Crystal record: GeMg3O4 (R-3m)

GeMg3O4 was derived from CdZn3O4 (R-3m; itself made from ZnO by substitution) by replacing Zn by Mg, then replacing Cd by Ge.

How was it computed?
Structure relaxed by r2SCAN in the program VASP. Also run on that structure: the hybrid HSE06 (VASP). Relaxed separately: PBEsol (Quantum ESPRESSO).

Computing times, on virtual CPUs of a shared AMD EPYC server
Method | k-points | One run
r2SCAN (VASP) | 13×13×13 | not given
PBEsol (Quantum ESPRESSO) | 13×13×13 | 3.5 min on 16 CPUs
MS-PBEl (VASP) | 13×13×13 | not given
mBJ (VASP) | 13×13×13 | not given
HSE06 (VASP) | 7×7×7 | not given
RPA@r2SCAN (VASP) | n/a | not given
One run is the wall time to compute the 8-atom cell from scratch, at fixed geometry with those k-points, plus any analysis of its bands, orbitals and charges, which differs between methods. The RPA's time for a cell covers about twenty starts of its program, on the primitive cell and several k-meshes, which count as one run.

A machine-learned potential finds that this structure, once disturbed, distorts and gains at least 125 meV per atom.

Where are the atoms?
The crystal is trigonal (R-3m). Its primitive cell in JSON:
{"lattice_angstrom": [[-1.5155, 2.6249, 0.0], [1.5155, 2.6249, 0.0], [-1.5155, -0.875, -10.2532]], "species": ["O", "O", "O", "O", "Mg", "Mg", "Mg", "Ge"], "fractional": [[0.6276, 0.7448, 0.1172], [0.8844, 0.2311, 0.3467], [0.1156, 0.7689, 0.6533], [0.3724, 0.2552, 0.8828], [0.0, 0.0, 0.0], [0.2551, 0.4898, 0.2347], [0.7449, 0.5102, 0.7653], [0.5, 0.0, 0.5]]}

What is known of its stability?
At 0 K, the machine-learned potential SevenNet-0 finds it unstable, with imaginary vibration at the zone centre (down to 140i cm⁻¹). The RPA's numerical error is about 5 meV per atom in a crystal with a clear gap and 15 in one without, or at times three times that, so it doesn't resolve smaller differences. In RPA@r2SCAN (VASP), at the r2SCAN geometry, this crystal's formation energy from the elements is −2.360 eV/atom.

What does the calculation predict?
Method | Band gap (eV) | Formation energy (eV/atom) | Volume per atom (Å³) | Harmonic-mean electron mass (m_e)
r2SCAN | 2.00 | −2.358 | 10.20 | 1.017
HSE06 | 2.63 | n/a | n/a | n/a
PBEsol | 1.80 | −2.217 | 10.27 | 0.987

In r2SCAN the gap is indirect; the valence edge is mainly O p; the conduction edge is mainly O p and Ge p.